Orthorhombic Zn3SeTe2 from first principles

The starting structure is that of ZnTe (F-43m), with 1/3 of the Te replaced by Se in one ordered arrangement.

Method
The geometry is from r2SCAN (our DFT code, 500 eV cutoff) under symmetry constraints. Single-point runs followed with the hybrid HSE06 (VASP).

Computing times, on virtual CPUs of a shared AMD EPYC server
Method | k-points | One run
r2SCAN (our DFT code) | 6×2×4 | 90 s on 1 CPU
TPSSh (VASP) | 4×1×3 | not given
HSE06 (VASP) | 4×1×3 | not given
One run is the wall time to compute the 12-atom cell from scratch, at fixed geometry with those k-points, plus any analysis of its bands, orbitals and charges, which differs between methods.

Spin-orbit coupling is left out of the properties listed below, though the crystal holds Te. For the thermal conductivity, force constants were fitted to randomly displaced supercells, with k-meshes of their own, for the phonons' Boltzmann equation with three-phonon, four-phonon and isotope scattering. The crystal is perfect, ordered and at its 0 K volume, and conduction and scattering by electrons are left out. With r2SCAN or PBEsol, half of about 90 measured crystals came within a fifth and nine in ten within a factor of 2, not counting the softest and most anharmonic, for which no value is given. A random alloy can conduct several times less than an ordered one, and tens of times less if its masses differ widely. A learned potential lacks long-range dipole forces, and is typically 10 to 25% from DFT.

Structure
The crystal is orthorhombic (Pmm2). Its primitive cell in POSCAR format:
Zn3SeTe2
1.0
4.2258 0 0
0 12.6812 0
0 0 5.9448
Zn Se Te
6 2 4
Direct
0 0.1782 0.4882
0 0.5 0.4871
0.5 0.6643 0.0224
0 0.8218 0.4882
0.5 0 0.9904
0.5 0.3357 0.0224
0 0.3383 0.2498
0 0.6617 0.2498
0.5 0.8271 0.7495
0 0 0.2511
0.5 0.1729 0.7495
0.5 0.5 0.7515

Stability
At 0 K, r2SCAN finds no imaginary vibration at the zone centre.

Properties
Property | Method and value
Band gap (eV) | r2SCAN gives 1.42, HSE06 gives 1.88
Formation energy (eV/atom) | r2SCAN gives −0.639
Volume per atom (Å³) | r2SCAN gives 26.55
Mean lattice thermal conductivity at 300 K (W/(m K)) | r2SCAN gives 10.26

In r2SCAN the gap is direct; the valence edge is mainly Te p. Local-orbital rev-vdW-DF2 in the program CP2K disagrees on the band gap, giving 0.67 eV. vdW-DF3-opt2 typically makes a semiconductor's gap 1.2 eV too narrow. VdW-DF3-opt2 in the program Quantum ESPRESSO disagrees on the band gap, giving 0.76 eV.